Relaxed structures from a DFT study of As on O's site in CeO2 (Fm-3m)

They can include metastable forms and reference structures, such as a clean host or a free molecule. Learned potentials proposed many of the starting structures, and made any amorphous part.

A periodic cell (1 As, 20 Ce and 39 O atoms, charge +2, net moment 1 μB), relaxed in DD-RSH-CAM:
60
Lattice="-2.7188 5.4377 8.1565 8.1565 5.4377 2.7188 -8.1565 5.4377 -2.7188" pbc="T T T"
O -3.98 4.071 -1.296
As -6.548 6.807 -1.333
O -4.766 6.828 -1.319
Ce -2.615 2.641 -0.014
Ce -0.016 5.47 0.024
Ce -2.761 8.161 0.066
Ce -5.293 5.093 0.255
O 1.364 4.218 1.303
O -1.322 6.822 1.346
O -4.113 9.441 1.345
O -1.414 9.491 1.284
O -1.354 4.117 1.413
O -4.012 6.69 1.356
O -6.771 6.801 1.443
O 1.386 6.8 1.367
O 4.099 6.809 1.368
O 1.375 9.4 1.367
O -3.981 3.921 1.458
Ce 2.724 5.442 2.684
Ce -5.478 8.149 2.704
Ce 0.04 8.13 2.705
Ce -2.676 10.867 2.691
Ce -2.704 5.49 2.763
Ce -0.143 2.935 2.86
O -1.345 6.827 4.043
O -1.338 9.568 4.002
O -1.387 4.145 4.139
O 1.319 4.094 4.083
O 4.165 6.715 4.079
O -4.084 6.824 4.059
O 1.409 6.768 4.101
O 6.935 6.794 4.053
O 1.391 9.435 4.11
O -9.543 9.542 4.078
O -4.075 9.525 4.077
O -6.796 9.555 4.089
O -4.027 12.193 4.075
O -1.364 12.319 4.072
Ce -2.671 8.171 5.404
Ce -5.376 10.76 5.386
Ce -0.007 10.986 5.358
Ce -2.773 13.58 5.435
Ce 0.023 5.51 5.49
Ce 2.799 8.052 5.476
O -1.309 6.872 6.689
O -1.321 9.629 6.689
O 1.43 9.642 6.694
O -4.064 6.729 6.761
O 1.444 6.864 6.839
O -4.001 9.457 6.801
O 4.094 9.508 6.836
O -4.359 12.205 6.789
O -1.472 12.289 6.804
O 1.317 12.289 6.819
Ce 0.106 8.485 7.885
Ce -2.842 16.136 8.006
Ce 2.725 10.932 8.117
Ce -0.02 13.593 8.18
O 1.406 9.534 9.447
O 4.063 9.455 9.505

A periodic cell (1 As, 20 Ce and 39 O atoms, charge +1), relaxed in DD-RSH-CAM:
60
Lattice="-2.7188 5.4377 8.1565 8.1565 5.4377 2.7188 -8.1565 5.4377 -2.7188" pbc="T T T"
As -6.504 6.802 -1.352
O -4.008 4.06 -1.294
O -4.63 6.823 -1.323
Ce -2.616 2.643 -0.006
Ce -0.023 5.465 0.022
Ce -2.79 8.152 0.036
Ce -5.321 5.125 0.263
O 1.344 4.248 1.296
O -1.339 6.815 1.313
O -4.119 9.438 1.34
O -1.432 9.49 1.292
O -3.996 3.927 1.449
O -1.362 4.108 1.407
O -4.029 6.689 1.379
O 1.38 6.801 1.363
O 4.094 6.806 1.4
O 1.338 9.368 1.383
O -6.789 6.779 1.541
Ce 2.713 5.436 2.682
Ce 0.017 8.131 2.688
Ce -5.478 8.153 2.73
Ce -2.686 10.861 2.693
Ce -0.091 2.893 2.839
Ce -2.693 5.471 2.756
O -1.354 6.813 3.989
O -1.355 9.559 4.012
O -1.381 4.135 4.141
O 1.331 4.083 4.085
O 4.159 6.718 4.093
O -4.087 6.828 4.07
O 1.401 6.758 4.091
O 6.94 6.792 4.06
O 1.382 9.425 4.113
O -9.533 9.55 4.085
O -4.098 9.54 4.074
O -6.808 9.561 4.091
O -4.045 12.208 4.079
O -1.38 12.302 4.069
Ce -2.689 8.176 5.394
Ce -5.426 10.794 5.406
Ce -0.023 10.989 5.38
Ce -2.776 13.591 5.43
Ce 0.001 5.506 5.466
Ce 2.79 8.053 5.468
O -1.326 6.905 6.588
O -1.338 9.636 6.699
O 1.427 9.641 6.701
O -4.074 6.739 6.77
O 1.425 6.865 6.817
O -4.03 9.466 6.8
O 4.092 9.515 6.825
O -4.346 12.205 6.776
O -1.471 12.296 6.797
O 1.316 12.296 6.88
Ce 0.094 8.465 7.877
Ce -2.809 16.149 8.036
Ce 2.726 10.932 8.138
Ce -0.027 13.597 8.196
O 1.39 9.546 9.445
O 4.059 9.455 9.499

A periodic cell (1 As, 20 Ce and 39 O atoms, net moment 1 μB), relaxed in DD-RSH-CAM:
60
Lattice="-2.7188 5.4377 8.1565 8.1565 5.4377 2.7188 -8.1565 5.4377 -2.7188" pbc="T T T"
As -6.794 6.791 -1.366
O -4.029 4.039 -1.311
Ce -2.643 2.641 0.003
Ce 0.015 5.441 0.017
Ce -2.793 8.079 -0.014
Ce -5.29 5.22 0.149
O -1.364 6.793 1.307
O -4.112 9.454 1.332
O -1.407 9.478 1.302
O -4.01 3.979 1.398
O -1.358 4.102 1.422
O 1.36 4.238 1.354
O -4.07 6.714 1.387
O 1.361 6.796 1.354
O 4.086 6.792 1.4
O 1.36 9.355 1.353
O -6.819 6.848 1.561
Ce 2.706 5.441 2.691
Ce -2.711 5.482 2.744
Ce -5.467 8.175 2.743
Ce 0.019 8.152 2.68
Ce -2.715 10.859 2.684
Ce -0.117 2.93 2.894
O -1.366 6.84 3.979
O -1.341 9.568 4.037
O 1.321 4.128 4.114
O -1.399 4.165 4.148
O 4.082 6.744 4.098
O -4.077 6.825 4.073
O 1.363 6.808 4.076
O 6.761 6.771 4.057
O -9.569 9.498 4.074
O -4.077 9.532 4.073
O 1.414 9.498 4.073
O -6.813 9.569 4.108
O -4.078 12.221 4.073
O -1.396 12.306 4.078
Ce 2.767 8.104 5.435
Ce -2.688 8.175 5.402
Ce 0.003 10.961 5.391
Ce -2.765 13.542 5.43
Ce -0.001 5.522 5.474
Ce -5.439 10.858 5.462
O -1.334 6.849 6.582
O 1.4 9.603 6.717
O -4.085 6.715 6.76
O 1.398 6.869 6.787
O -4.042 9.454 6.813
O 4.079 9.519 6.792
O -1.319 9.566 6.75
O -6.757 12.208 6.807
O -4.08 12.182 6.766
O -1.36 12.247 6.788
O 1.368 12.277 6.886
Ce 0.118 8.367 7.971
Ce -2.865 16.095 7.998
Ce 2.714 10.921 8.12
Ce -0.016 13.59 8.184
O 1.36 9.539 9.443
O 4.012 9.416 9.466

A periodic cell (1 As, 20 Ce and 39 O atoms, charge -1), relaxed in DD-RSH-CAM:
60
Lattice="-2.7188 5.4377 8.1565 8.1565 5.4377 2.7188 -8.1565 5.4377 -2.7188" pbc="T T T"
As -6.798 6.8 -1.362
O -4.044 4.048 -1.325
Ce -2.684 2.653 0.005
Ce 0.03 5.436 0.013
Ce -2.754 8.09 -0.011
Ce -5.295 5.27 0.118
O -1.362 6.794 1.308
O -4.103 9.47 1.34
O -1.394 9.485 1.319
O -4.015 3.996 1.396
O -1.358 4.102 1.411
O 1.359 4.245 1.356
O -4.069 6.735 1.39
O 1.359 6.8 1.356
O 4.08 6.793 1.404
O 1.359 9.354 1.356
O -6.813 6.833 1.573
Ce 2.688 5.436 2.7
Ce -2.714 5.481 2.74
Ce -5.468 8.171 2.741
Ce 0.015 8.164 2.685
Ce -2.745 10.867 2.685
Ce -0.121 2.894 2.859
O -1.388 6.845 3.975
O 1.322 4.115 4.11
O -1.4 4.167 4.139
O -4.078 6.814 4.074
O 1.311 6.807 4.077
O 3.978 6.756 4.103
O 6.579 6.767 4.059
O -9.572 9.496 4.077
O -4.079 9.519 4.075
O 1.414 9.498 4.074
O -6.813 9.568 4.1
O -1.344 9.568 4.05
O -4.078 12.223 4.074
O -1.393 12.303 4.084
Ce 2.744 8.119 5.429
Ce -2.689 8.171 5.408
Ce 0.008 10.947 5.399
Ce -2.744 13.557 5.439
Ce -0.008 5.51 5.469
Ce -5.412 10.867 5.465
O -1.344 6.833 6.575
O 1.4 9.605 6.729
O -4.088 6.734 6.76
O 1.393 6.866 6.784
O -4.054 9.47 6.809
O 4.077 9.519 6.794
O -1.322 9.552 6.76
O -6.58 12.205 6.809
O -3.979 12.193 6.766
O -1.312 12.243 6.791
O 1.387 12.283 6.893
Ce 0.122 8.331 8.01
Ce -2.862 16.145 8.032
Ce 2.713 10.919 8.128
Ce -0.016 13.602 8.184
O 4.014 9.434 9.472
O 1.358 9.54 9.458

A periodic cell (1 As, 20 Ce and 39 O atoms, net moment 1 μB), relaxed in DD-RSH-CAM:
60
Lattice="-2.7188 5.4377 8.1565 8.1565 5.4377 2.7188 -8.1565 5.4377 -2.7188" pbc="T T T"
As -6.5 6.81 -1.354
O -4.623 6.86 -1.313
Ce -2.61 2.65 0.003
Ce -0.016 5.474 0.024
Ce -2.802 8.139 0.026
Ce -5.327 5.124 0.258
O 1.38 4.249 1.269
O -1.35 6.824 1.311
O -4.129 9.419 1.317
O -1.449 9.479 1.3
O -4.035 6.685 1.371
O 1.355 6.805 1.373
O 1.314 9.365 1.391
O -4.036 3.966 1.507
O -1.311 4.16 1.47
O -6.795 6.773 1.525
Ce 2.713 5.434 2.67
Ce 0.007 8.128 2.688
Ce -5.472 8.153 2.719
Ce -2.687 10.854 2.697
Ce -2.696 5.47 2.758
Ce -0.092 2.878 2.853
O -4.093 6.841 4.049
O -1.363 6.807 3.988
O -4.098 9.542 4.042
O -1.355 9.554 4.017
O 1.33 4.083 4.07
O 4.108 6.668 4.147
O 7.028 6.728 4.136
O 1.379 6.761 4.093
O 1.369 9.422 4.112
O -9.524 9.558 4.101
O -6.799 9.557 4.06
O -4.035 12.217 4.1
O -1.383 12.3 4.098
O -1.385 4.127 4.17
Ce -2.684 8.177 5.392
Ce -5.416 10.792 5.406
Ce -0.016 10.988 5.384
Ce -2.778 13.593 5.445
Ce 0.006 5.504 5.467
Ce 2.792 8.046 5.466
O -1.277 6.938 6.579
O -4.005 6.682 6.707
O -3.973 9.526 6.73
O -1.314 9.647 6.697
O 1.438 9.641 6.693
O 1.442 6.86 6.822
O -6.786 9.551 6.793
O -4.343 12.209 6.784
O -1.465 12.302 6.813
O 4.098 9.517 6.853
O 1.319 12.299 6.854
Ce 0.104 8.469 7.877
Ce 2.736 10.931 8.136
Ce -2.811 16.137 8.059
Ce -0.016 13.601 8.198
O 1.414 9.54 9.439
O 4.063 9.434 9.52
O 1.313 12.195 9.497

A periodic cell (20 Ce and 40 O atoms), relaxed in DD-RSH-CAM:
60
Lattice="-2.7188 5.4377 8.1565 8.1565 5.4377 2.7188 -8.1565 5.4377 -2.7188" pbc="T T T"
O -6.785 6.772 -1.356
Ce -2.708 2.715 0.001
Ce -5.426 5.431 0.003
Ce 0.009 5.43 0.007
Ce -2.705 8.147 0.008
Ce 0.01 10.866 0.005
O 1.375 4.047 1.365
O -4.067 4.054 1.364
O -1.349 4.088 1.365
O -6.783 6.811 1.364
O -4.066 6.766 1.364
O -1.349 6.808 1.37
O 1.374 6.767 1.363
O -4.062 9.49 1.364
O -1.347 9.528 1.369
O 1.372 9.489 1.363
Ce 0.012 2.714 2.727
Ce -2.705 5.427 2.727
Ce 2.737 5.43 2.723
Ce 0.017 8.144 2.726
Ce -5.419 8.151 2.725
Ce -2.706 10.869 2.727
O -1.349 4.048 4.085
O 1.375 4.091 4.085
O -4.065 6.806 4.082
O -1.346 6.766 4.083
O 1.379 6.807 4.083
O 4.094 6.773 4.085
O 6.812 6.813 4.083
O -9.503 9.532 4.082
O -6.783 9.487 4.084
O -4.065 9.531 4.085
O -1.345 9.486 4.083
O 1.373 9.531 4.083
O -1.347 12.209 4.087
O -4.067 12.251 4.084
Ce 0.014 5.43 5.44
Ce -2.707 8.146 5.44
Ce 2.732 8.151 5.441
Ce -5.425 10.869 5.44
Ce 0.013 10.867 5.444
Ce -2.708 13.587 5.447
O -4.068 6.768 6.803
O -1.349 6.808 6.803
O 1.373 6.769 6.799
O -6.788 9.531 6.799
O -4.066 9.49 6.795
O -1.349 9.527 6.802
O 1.375 9.487 6.8
O 4.089 9.526 6.805
O -6.784 12.248 6.8
O -4.068 12.206 6.803
O -1.348 12.246 6.801
O 1.374 12.209 6.802
Ce 0.015 8.149 8.156
Ce 2.731 10.867 8.161
Ce 0.009 13.586 8.159
O 1.375 9.525 9.519
O 4.089 9.489 9.522
O 1.37 12.249 9.516

A periodic cell (1 As, 20 Ce and 39 O atoms, net moment 1 μB), relaxed in HSE06:
60
Lattice="-2.7188 5.4377 8.1565 8.1565 5.4377 2.7188 -8.1565 5.4377 -2.7188" pbc="T T T"
As -6.79 6.787 -1.682
O -4.068 4.071 -1.341
Ce -2.694 2.654 -0.012
Ce 0.038 5.433 0.013
Ce -2.778 8.041 0.025
Ce -5.318 5.273 0.082
O -6.763 6.841 1.093
O -1.477 9.379 1.326
O 1.277 9.377 1.348
O -4.011 4.021 1.377
O -1.356 4.041 1.351
O 1.395 4.203 1.398
O -4.061 6.727 1.394
O 1.371 6.794 1.373
O -4.15 9.467 1.358
O -1.344 6.727 1.466
Ce 2.692 5.458 2.715
Ce 0.017 8.12 2.749
Ce -5.46 8.18 2.683
Ce -2.766 10.856 2.697
Ce -0.114 2.87 2.791
Ce -2.715 5.444 2.771
O 6.628 6.678 4.031
O 1.444 9.421 4.046
O -9.579 9.498 4.026
O -1.415 9.507 3.984
O -1.452 12.331 4.027
O -1.355 4.147 4.085
O -4.055 6.839 4.05
O 1.328 6.762 4.076
O 4.015 6.774 4.069
O -4.113 9.52 4.093
O -6.83 9.604 4.122
O -4.11 12.217 4.089
O 1.306 4.106 4.16
O -1.362 6.822 4.338
Ce -0.002 10.94 5.329
Ce 2.754 8.126 5.413
Ce -2.742 8.239 5.433
Ce -2.73 13.54 5.419
Ce 0.033 5.444 5.515
Ce -5.435 10.883 5.463
O -4.063 6.735 6.729
O 1.412 12.359 6.749
O 1.375 6.894 6.761
O -4.076 9.468 6.794
O -1.352 9.5 6.776
O 4.139 9.537 6.776
O 1.507 9.63 6.758
O -4.047 12.156 6.837
O -6.674 12.27 6.808
O -1.386 12.277 6.845
O -1.328 6.756 7.333
Ce 0.269 8.477 8.052
Ce 2.757 10.989 8.089
Ce -3.003 15.994 8.06
Ce -0.042 13.596 8.157
O 3.987 9.383 9.441
O 1.411 9.624 9.516
O 1.373 12.277 9.482

A periodic cell (1 As, 20 Ce and 39 O atoms, charge +7), relaxed in r2SCAN:
60
Lattice="-2.7188 5.4377 8.1565 8.1565 5.4377 2.7188 -8.1565 5.4377 -2.7188" pbc="T T T"
O -6.799 4.936 -1.362
As -6.799 6.801 -1.363
O -3.997 4.029 -1.304
O -4.913 6.812 -1.339
Ce -2.606 2.703 -0.072
Ce -0.092 5.505 -0.017
Ce -2.832 8.139 0.065
Ce -5.173 5.143 0.25
O -6.822 6.788 0.522
O -0.527 1.375 1.331
O -1.442 9.465 1.296
O 1.358 3.228 1.354
O -1.315 4.185 1.398
O -4.082 6.75 1.418
O 1.359 6.8 1.356
O -4.129 9.497 1.354
O -3.891 3.924 1.459
O -1.365 6.843 1.473
Ce 2.811 5.505 2.73
Ce -5.413 8.227 2.704
Ce -2.707 10.811 2.74
Ce -2.714 5.513 2.826
Ce -0.014 8.095 2.808
Ce -0.253 3.019 2.981
O 4.343 6.715 3.993
O 1.401 9.414 4.031
O -1.358 9.54 4.024
O 1.476 6.757 4.081
O -4.078 6.871 4.074
O -9.558 9.415 4.119
O -6.799 9.541 4.126
O -4.078 9.518 4.075
O -4.078 12.166 4.075
O -1.421 12.287 4.072
O 1.3 4.134 4.157
O -1.461 4.238 4.262
O -1.277 6.885 4.341
Ce -0.068 10.898 5.321
Ce 2.829 8.087 5.43
Ce -2.743 8.226 5.446
Ce -5.449 10.811 5.41
Ce -2.829 13.525 5.438
Ce 0.068 5.461 5.548
O 1.277 12.323 6.529
O 1.462 9.677 6.606
O -4.076 6.751 6.733
O -1.3 9.572 6.712
O 1.421 6.85 6.797
O -4.027 9.498 6.795
O 4.078 9.519 6.794
O -1.477 12.194 6.788
O -4.343 12.153 6.876
O -1.336 6.788 7.628
Ce 0.253 8.457 7.887
Ce 2.715 10.951 8.043
Ce 0.014 13.533 8.061
O 3.89 9.361 9.41
O 1.364 12.281 9.396
O 1.315 9.623 9.471
Ce 5.171 10.58 10.618
